Relaxed structures: HfNI

Biaxial strain was applied to a sheet of HfNI in its plane. Positive strain is tensile. Only the atoms relaxed in the strained cells.

A sheet of HfNI, relaxed in PBEsol (GPAW):
6
Lattice="3.6712 0 0 -1.8356 3.1793 0 0 0 19.9191" pbc="T T F"
I 0 2.12 6.512
Hf 1.836 1.06 8.693
N 0 0 9.088
N 1.836 1.06 10.832
Hf 0 0 11.226
I 0 2.12 13.407

A sheet of HfNI, -2% biaxial strain in its plane, relaxed in PBEsol (GPAW):
6
Lattice="3.5978 0 0 -1.7989 3.1158 0 0 0 19.9191" pbc="T T F"
I 0 2.077 6.465
Hf 1.799 1.039 8.667
N 0 0 9.084
N 1.799 1.039 10.835
Hf 0 0 11.253
I 0 2.077 13.454

A sheet of HfNI, -1% biaxial strain in its plane, relaxed in PBEsol (GPAW):
6
Lattice="3.6345 0 0 -1.8172 3.1475 0 0 0 19.9191" pbc="T T F"
I 0 2.098 6.489
Hf 1.817 1.049 8.68
N 0 0 9.086
N 1.817 1.049 10.834
Hf 0 0 11.239
I 0 2.098 13.43

A sheet of HfNI, +1% biaxial strain in its plane, relaxed in PBEsol (GPAW):
6
Lattice="3.7079 0 0 -1.8539 3.2111 0 0 0 19.9191" pbc="T T F"
I 0 2.141 6.535
Hf 1.854 1.07 8.704
N 0 0 9.09
N 1.854 1.07 10.829
Hf 0 0 11.215
I 0 2.141 13.384

A sheet of HfNI, +2% biaxial strain in its plane, relaxed in PBEsol (GPAW):
6
Lattice="3.7446 0 0 -1.8723 3.2429 0 0 0 19.9191" pbc="T T F"
I 0 2.162 6.559
Hf 1.872 1.081 8.716
N 0 0 9.093
N 1.872 1.081 10.827
Hf 0 0 11.204
I 0 2.162 13.36
